Relaxed structures: Co2NiSi6

A uniaxial stress strained Co2NiSi6 along [0001]. Positive strain is tensile. Indices refer to the conventional cell of the ordered crystal (P-3m1). On the cubic axes of the simpler crystal in which Co and Ni aren't told apart, [0001] is of the type <111>. The atoms and the rest of the lattice relaxed, so that the only stress is the imposed one.

Co2NiSi6 (P-3m1), relaxed in PBE (GPAW):
{"group": "P-3m1", "cell": {"a": 3.8, "c": 9.37}, "sites": [["Co", "2d", "1/3", "2/3", 0.3323], ["Ni", "1a", 0, 0, 0], ["Si", "2c", 0, 0, 0.2545], ["Si", "2d", "1/3", "2/3", 0.0878], ["Si", "2d", "1/3", "2/3", 0.581]]}

Co2NiSi6 (P-3m1), -2.4% uniaxial strain along [0001], relaxed in PBE (GPAW):
{"group": "P-3m1", "cell": {"a": 3.824, "c": 9.144}, "sites": [["Co", "2d", "1/3", "2/3", 0.3319], ["Ni", "1a", 0, 0, 0], ["Si", "2c", 0, 0, 0.2573], ["Si", "2d", "1/3", "2/3", 0.0845], ["Si", "2d", "1/3", "2/3", 0.5834]]}

Co2NiSi6 (P-3m1), -1.2% uniaxial strain along [0001], relaxed in PBE (GPAW):
{"group": "P-3m1", "cell": {"a": 3.811, "c": 9.257}, "sites": [["Co", "2d", "1/3", "2/3", 0.332], ["Ni", "1a", 0, 0, 0], ["Si", "2c", 0, 0, 0.2557], ["Si", "2d", "1/3", "2/3", 0.0861], ["Si", "2d", "1/3", "2/3", 0.5821]]}

Co2NiSi6 (P-3m1), +1.2% uniaxial strain along [0001], relaxed in PBE (GPAW):
{"group": "P-3m1", "cell": {"a": 3.79, "c": 9.482}, "sites": [["Co", "2d", "1/3", "2/3", 0.3324], ["Ni", "1a", 0, 0, 0], ["Si", "2c", 0, 0, 0.2535], ["Si", "2d", "1/3", "2/3", 0.089], ["Si", "2d", "1/3", "2/3", 0.58]]}

Co2NiSi6 (P-3m1), +2.4% uniaxial strain along [0001], relaxed in PBE (GPAW):
{"group": "P-3m1", "cell": {"a": 3.781, "c": 9.594}, "sites": [["Co", "2d", "1/3", "2/3", 0.3324], ["Ni", "1a", 0, 0, 0], ["Si", "2c", 0, 0, 0.2527], ["Si", "2d", "1/3", "2/3", 0.0901], ["Si", "2d", "1/3", "2/3", 0.579]]}

Co2NiSi6 (P-3m1), +2.4% uniaxial strain along [0001], other dimensions held, relaxed in PBE (GPAW):
{"group": "P-3m1", "cell": {"a": 3.8, "c": 9.594}, "sites": [["Co", "2d", "1/3", "2/3", 0.3325], ["Ni", "1a", 0, 0, 0], ["Si", "2c", 0, 0, 0.2532], ["Si", "2d", "1/3", "2/3", 0.0898], ["Si", "2d", "1/3", "2/3", 0.5794]]}
